Orthorhombic TiSnSi2O8 from first principles

This crystal was derived from GeSiO4 (Cmmm; itself made from SiO2 by substitution) by replacing 50% of the Ge by Sn in an ordered pattern, then replacing Ge by Ti, then rearranging the Si and Ti atoms into a pattern of space group Pmmm.

How was it computed?
We optimised the atoms and lattice with plane-wave PBE in VASP, keeping the symmetry. We then ran the hybrid HSEsol (VASP) on the result. For comparison we relaxed it with the machine-learned potential SevenNet-0.

Computing times, on virtual CPUs of a shared server
Method | k-points | One run
PBE (VASP) | 4×3×3 | 4.7 min on 1 CPU
r2SCAN (VASP) | 4×3×3 | 3.9 min on 4 CPUs
HSEsol (VASP) | 2×2×2 | 7.6 min on 8 CPUs
SevenNet-0 | n/a | 1.2 s on 1 CPU
One run is the wall time to compute the 24-atom cell from scratch, at fixed geometry with those k-points, plus any analysis of its bands, orbitals and charges, which differs between methods.

A machine-learned potential finds that this structure, once disturbed, distorts and gains at least 11 meV per atom.

What does the calculation predict?
Band gap (eV): PBE gives 1.54, HSEsol gives 3.12
Formation energy (eV/atom): PBE gives −2.363, SevenNet-0 gives −2.390
Volume per atom (Å³): PBE gives 9.86, SevenNet-0 gives 9.84
Bulk modulus (GPa): PBE gives 213, SevenNet-0 gives 224

In PBE the gap is direct in this ordered cell; the valence edge is mainly O p; the conduction edge is mainly Ti d.

What is known of its stability?
At 0 K, PBE finds it unstable, with imaginary vibration at the zone centre (down to 252i cm⁻¹). In PBE another ordering, of space group Pmmn, lies 10 meV/atom lower.

Where are the atoms?
data_TiSnSi2O8
_symmetry_space_group_name_H-M 'Pmmm'
_symmetry_Int_Tables_number 47
_cell_length_a 5.805
_cell_length_b 6.306
_cell_length_c 6.462
_cell_angle_alpha 90
_cell_angle_beta 90
_cell_angle_gamma 90
loop_
_atom_site_label
_atom_site_fract_x
_atom_site_fract_y
_atom_site_fract_z
O1 0.2176 0.1904 0.5
O2 0.2762 0.2981 0
O3 0 0.5 0.3101
O4 0.5 0 0.1782
O5 0.5 0.5 0.2945
O6 0 0 0.1807
Si1 0.2535 0 0
Ti1 0.2496 0.5 0.5
Sn1 0.5 0 0.5
Sn2 0 0.5 0
Si2 0.5 0.5 0
Si3 0 0 0.5